Relaxed structures: MgGePb2N4

In MgGePb2N4, one Ge atom in 4 was replaced by Li, Ag or In. All runs used one cell of 32 atoms, in which the atoms and the lattice relaxed.

MgGePb2N4 (I-4), relaxed in PBEsol (VASP):
{"group": "I-4", "cell": {"a": 5.173, "c": 9.093}, "sites": [["Ge", "2a", 0, 0, 0], ["Mg", "2c", 0, 0.5, 0.25], ["N", "8g", 0.1951, 0.7888, 0.1265], ["Pb", "2b", 0, 0, 0.5], ["Pb", "2d", 0, 0.5, 0.75]]}

MgGePb2N4 (I-4), relaxed in PBE+D3 (CP2K):
{"group": "I-4", "cell": {"a": 5.31, "c": 9.011}, "sites": [["Ge", "2a", 0, 0, 0], ["Mg", "2c", 0, 0.5, 0.25], ["N", "8g", 0.1937, 0.7896, 0.1267], ["Pb", "2b", 0, 0, 0.5], ["Pb", "2d", 0, 0.5, 0.75]]}

Li substituting for Ge in MgGePb2N4 (I-4), 1 in 4, relaxed in PBEsol (VASP):
{"group": "I-4", "cell": {"a": 7.087, "c": 19.195}, "sites": [["Ge", "2b", 0, 0, 0.5], ["Ge", "2c", 0, 0.5, 0.25], ["Ge", "2d", 0, 0.5, 0.75], ["Li", "2a", 0, 0, 0], ["Mg", "8g", 0.2479, 0.2506, 0.6252], ["N", "8g", 0.0078, 0.2961, 0.1872], ["N", "8g", 0.0089, 0.791, 0.4394], ["N", "8g", 0.0093, 0.7645, 0.9358], ["N", "8g", 0.0111, 0.2853, 0.6917], ["Pb", "4e", 0, 0, 0.2458], ["Pb", "4f", 0, 0.5, 0.5014], ["Pb", "8g", 0.2446, 0.2536, 0.8759]]}

Ag substituting for Ge in MgGePb2N4 (I-4), 1 in 4, relaxed in PBEsol (VASP):
{"group": "I-4", "cell": {"a": 7.115, "c": 19.386}, "sites": [["Ag", "2a", 0, 0, 0], ["Ge", "2b", 0, 0, 0.5], ["Ge", "2c", 0, 0.5, 0.25], ["Ge", "2d", 0, 0.5, 0.75], ["Mg", "8g", 0.2478, 0.7509, 0.3732], ["N", "8g", 0.0051, 0.2979, 0.1875], ["N", "8g", 0.0069, 0.7534, 0.9284], ["N", "8g", 0.0121, 0.7923, 0.4396], ["N", "8g", 0.0154, 0.2795, 0.6948], ["Pb", "4e", 0, 0, 0.2416], ["Pb", "4f", 0, 0.5, 0.5021], ["Pb", "8g", 0.2396, 0.753, 0.626]]}

In substituting for Ge in MgGePb2N4 (I-4), 1 in 4, relaxed in PBEsol (VASP):
{"group": "I-4", "cell": {"a": 7.215, "c": 19.049}, "sites": [["Ge", "2b", 0, 0, 0.5], ["Ge", "2c", 0, 0.5, 0.25], ["Ge", "2d", 0, 0.5, 0.75], ["In", "2a", 0, 0, 0], ["Mg", "8g", 0.246, 0.2482, 0.6275], ["N", "8g", 0.0057, 0.7641, 0.9305], ["N", "8g", 0.0073, 0.2983, 0.1872], ["N", "8g", 0.0104, 0.2883, 0.692], ["N", "8g", 0.0114, 0.7975, 0.4379], ["Pb", "4e", 0, 0, 0.2445], ["Pb", "4f", 0, 0.5, 0.0013], ["Pb", "8g", 0.2427, 0.7552, 0.6271]]}
